Relaxed structures: SiC

In SiC, a fraction x of the C atoms was replaced by Ge. Every composition used one cell of 12 atoms with 6 of these sites, and the atoms and the lattice relaxed.

Si6GeC5 (P31m), relaxed in HSE06 (our DFT code):
{"group": "P31m", "cell": {"a": 5.547, "c": 5.267}, "sites": [["C", "2b", "1/3", "2/3", 0.3816], ["C", "3c", 0, 0.6508, 0.8807], ["Ge", "1a", 0, 0, 0.3762], ["Si", "1a", 0, 0, 0.9462], ["Si", "2b", "1/3", "2/3", 0.0139], ["Si", "3c", 0, 0.6174, 0.5181]]}

Si6GeC5 (P31m), relaxed in PBEsol (our DFT code):
{"group": "P31m", "cell": {"a": 5.55, "c": 5.272}, "sites": [["C", "2b", "1/3", "2/3", 0.3811], ["C", "3c", 0, 0.6509, 0.8811], ["Ge", "1a", 0, 0, 0.376], ["Si", "1a", 0, 0, 0.9447], ["Si", "2b", "1/3", "2/3", 0.0144], ["Si", "3c", 0, 0.617, 0.5184]]}

Si6GeC5 (P31m), relaxed in mBEEF (VASP):
{"group": "P31m", "cell": {"a": 5.541, "c": 5.253}, "sites": [["C", "2b", "1/3", "2/3", 0.3814], ["C", "3c", 0, 0.6506, 0.8806], ["Ge", "1a", 0, 0, 0.3785], ["Si", "1a", 0, 0, 0.948], ["Si", "2b", "1/3", "2/3", 0.0131], ["Si", "3c", 0, 0.6184, 0.5175]]}

Si2GeC (Cm), relaxed in HSE06 (our DFT code):
{"group": "Cm", "cell": {"a": 6.021, "b": 10.408, "c": 5.695, "beta": 90.04}, "sites": [["C", "2a", 0.0302, 0, 0.6166], ["C", "4b", 0.1479, 0.158, 0.1181], ["Ge", "2a", 0.1666, 0.5, 0.1216], ["Ge", "4b", 0.0041, 0.3265, 0.6215], ["Si", "2a", 0.0397, 0, 0.9646], ["Si", "2a", 0.2303, 0.5, 0.5317], ["Si", "4b", 0.1543, 0.1422, 0.4574], ["Si", "4b", 0.4604, 0.1931, 0.0307]]}

Si2GeC (Cm), relaxed in PBEsol (our DFT code):
{"group": "Cm", "cell": {"a": 6.016, "b": 10.402, "c": 5.69, "beta": 90.05}, "sites": [["C", "2a", 0.0314, 0, 0.6175], ["C", "4b", 0.1469, 0.1578, 0.1178], ["Ge", "2a", 0.1658, 0.5, 0.1208], ["Ge", "4b", 0.0049, 0.3264, 0.6219], ["Si", "2a", 0.0399, 0, 0.9639], ["Si", "2a", 0.231, 0.5, 0.532], ["Si", "4b", 0.155, 0.1421, 0.457], ["Si", "4b", 0.4591, 0.1935, 0.0313]]}

Si2GeC (Cm), relaxed in r2SCAN (our DFT code):
{"group": "Cm", "cell": {"a": 6.03, "b": 10.418, "c": 5.708, "beta": 90.01}, "sites": [["C", "2a", 0.0286, 0, 0.6164], ["C", "4b", 0.1491, 0.1582, 0.1185], ["Ge", "2a", 0.1673, 0.5, 0.1217], ["Ge", "4b", 0.0032, 0.3267, 0.6215], ["Si", "2a", 0.0393, 0, 0.9655], ["Si", "2a", 0.2284, 0.5, 0.5303], ["Si", "4b", 0.1539, 0.1427, 0.4585], ["Si", "4b", 0.462, 0.1924, 0.0295]]}

Si2GeC (Cm), relaxed in AM05 (VASP):
{"group": "Cm", "cell": {"a": 6.026, "b": 10.421, "c": 5.696, "beta": 90.06}, "sites": [["C", "2a", 0.1343, 0.5, 0.3823], ["C", "4b", 0.0205, 0.3424, 0.8824], ["Ge", "2a", 0.0013, 0, 0.8792], ["Ge", "4b", 0.1612, 0.1737, 0.3782], ["Si", "2a", 0.1267, 0.5, 0.0364], ["Si", "2a", 0.4342, 0.5, 0.4675], ["Si", "4b", 0.0115, 0.3584, 0.5438], ["Si", "4b", 0.2086, 0.1938, 0.9679]]}

Si2GeC (Cm), relaxed in mBEEF (VASP):
{"group": "Cm", "cell": {"a": 5.998, "b": 10.382, "c": 5.677, "beta": 90.01}, "sites": [["C", "2a", 0.0297, 0, 0.6156], ["C", "4b", 0.1476, 0.1584, 0.1178], ["Ge", "2a", 0.1645, 0.5, 0.1228], ["Ge", "4b", 0.0057, 0.3271, 0.6223], ["Si", "2a", 0.0367, 0, 0.9652], ["Si", "2a", 0.2294, 0.5, 0.5301], ["Si", "4b", 0.1555, 0.1431, 0.4584], ["Si", "4b", 0.461, 0.192, 0.0296]]}

Si6Ge5C (P31m), relaxed in HSE06 (our DFT code):
{"group": "P31m", "cell": {"a": 6.509, "c": 6.204}, "sites": [["C", "1a", 0, 0, 0.884], ["Ge", "2b", "1/3", "2/3", 0.8782], ["Ge", "3c", 0, 0.3142, 0.3795], ["Si", "1a", 0, 0, 0.5705], ["Si", "2b", "1/3", "2/3", 0.4926], ["Si", "3c", 0, 0.2807, 0.9918]]}

Si6Ge5C (P31m), relaxed in PBEsol (our DFT code):
{"group": "P31m", "cell": {"a": 6.498, "c": 6.195}, "sites": [["C", "1a", 0, 0, 0.8843], ["Ge", "2b", "1/3", "2/3", 0.8784], ["Ge", "3c", 0, 0.3137, 0.3792], ["Si", "1a", 0, 0, 0.5711], ["Si", "2b", "1/3", "2/3", 0.4924], ["Si", "3c", 0, 0.2807, 0.9918]]}

Si6Ge5C (P31m), relaxed in mBEEF (VASP):
{"group": "P31m", "cell": {"a": 6.494, "c": 6.17}, "sites": [["C", "1a", 0, 0, 0.8833], ["Ge", "2b", "1/3", "2/3", 0.879], ["Ge", "3c", 0, 0.3185, 0.3793], ["Si", "1a", 0, 0, 0.5654], ["Si", "2b", "1/3", "2/3", 0.4945], ["Si", "3c", 0, 0.282, 0.9922]]}

SiGe (P63mc), relaxed in AM05 (VASP):
{"group": "P6_3mc", "cell": {"a": 3.917, "c": 6.467}, "sites": [["Ge", "2b", "1/3", "2/3", 0.8796], ["Si", "2b", "1/3", "2/3", 0.5054]]}

SiGe (P63mc), relaxed in mBEEF (VASP):
{"group": "P6_3mc", "cell": {"a": 3.883, "c": 6.439}, "sites": [["Ge", "2b", "1/3", "2/3", 0.1211], ["Si", "2b", "1/3", "2/3", 0.4939]]}
